Crystal record: V2TaNbO8 (Imm2)

The starting structure is that of VTaO4 (I4_1md), with 1/2 of the Ta replaced by Nb in one ordered arrangement.

Structure relaxed by PBEsol in the program VASP. Also run on that structure: r2SCAN (VASP).

Computing times, on virtual CPUs of a shared server
Method | k-points | One run
PBEsol (VASP) | 7×7×7 | 2.9 min on 6 CPUs
r2SCAN (VASP) | 7×7×7 | 4.7 min on 12 CPUs
One run is the wall time to compute the 12-atom cell from scratch, at fixed geometry with those k-points, plus any analysis of its bands, orbitals and charges, which differs between methods.

The density of states is a broadened average over interpolated bands, and can be 20% or more from the value at the Fermi level itself. The spins were started parallel.

data_V2TaNbO8
_symmetry_space_group_name_H-M 'Imm2'
_symmetry_Int_Tables_number 44
_cell_length_a 6.624
_cell_length_b 6.628
_cell_length_c 5.914
_cell_angle_alpha 90
_cell_angle_beta 90
_cell_angle_gamma 90
loop_
_atom_site_label
_atom_site_fract_x
_atom_site_fract_y
_atom_site_fract_z
O1 0 0.2043 0.5025
O2 0 0.1986 0.0012
O3 0.2941 0 0.2519
O4 0.3017 0 0.7519
V1 0.5 0 0.005
V2 0 0 0.2525
Nb1 0.5 0 0.4868
Ta1 0 0 0.7408

Band gap (eV): PBEsol gives 0.00, r2SCAN gives 0.19
Formation energy (eV/atom): PBEsol gives −2.656
Spin moment per atom (μB): PBEsol gives 0.33, r2SCAN gives 0.33
Volume per atom (Å³): PBEsol gives 10.82
Density of states within 0.4 eV of E_F (states/eV per atom): PBEsol gives 0.38

It has no band gap in PBEsol, and the states at the Fermi level are mainly V d. Local-orbital PBE in the program CP2K has no result, as it didn't converge within the allowed steps.